Trigonal Ag2SnWO6 from first principles

This crystal was modelled from Li2SnWO6 (R3; itself made from LiTaO3 by substitution) by replacing Li by Ag.

Method
The geometry is from r2SCAN (VASP, 520 eV cutoff) under symmetry constraints. Single-point runs followed with the hybrid HSE06@PBE (GPAW). Values from PBEsol (VASP) follow a separate relaxation.

Computing times, on virtual CPUs of a shared Intel Xeon server
Method | k-points | One run
r2SCAN (VASP) | 7×7×7 | not given
PBEsol (VASP) | 7×7×7 | not given
LAK (VASP) | 7×7×7 | not given
HSE06@PBE (GPAW) | 4×4×4 | 5.3 min on 6 CPUs
One run is the wall time to compute the 10-atom cell from scratch, at fixed geometry with those k-points, plus any analysis of its bands, orbitals and charges, which differs between methods.

Spin-orbit coupling is left out of the properties listed below, though the crystal holds W.

Structure
The crystal is trigonal (R-3). Its primitive cell in extended XYZ format, in Å:
10
Lattice="-2.7587 -1.5928 -4.5713 0 3.1855 -4.5713 2.7587 -1.5928 -4.5713" pbc="T T T"
Ag 0 0 -10.294
Ag 0 0 -3.485
O 0.373 1.535 -5.781
O -1.143 1.09 -7.997
O 1.516 0.444 -7.997
O -0.373 -1.535 -7.997
O -1.516 -0.444 -5.781
O 1.143 -1.09 -5.781
Sn 0 0 -0.032
W 0 0 -6.889

Ag has 3 O at 2.39 Å; Sn has 6 O at 2.06 Å; W has 6 O at 1.93 Å.

Properties
Property | r2SCAN | HSE06@PBE | PBEsol
Band gap (eV) | 2.31 | 3.80 | 1.69
Formation energy (eV/atom) | −1.497 | n/a | −1.352
Volume per atom (Å³) | 12.05 | n/a | 11.92
Harmonic-mean electron mass (m_e) | n/a | n/a | 0.595
Harmonic-mean hole mass (m_e) | 1.97 | n/a | 1.97

In r2SCAN the gap is indirect; the valence edge is mainly Ag d and O p; the conduction edge is mainly W d and Sn s.

Stability
At 0 K, the machine-learned potential PET-OMat-S finds no imaginary vibration in a supercell of 80 atoms.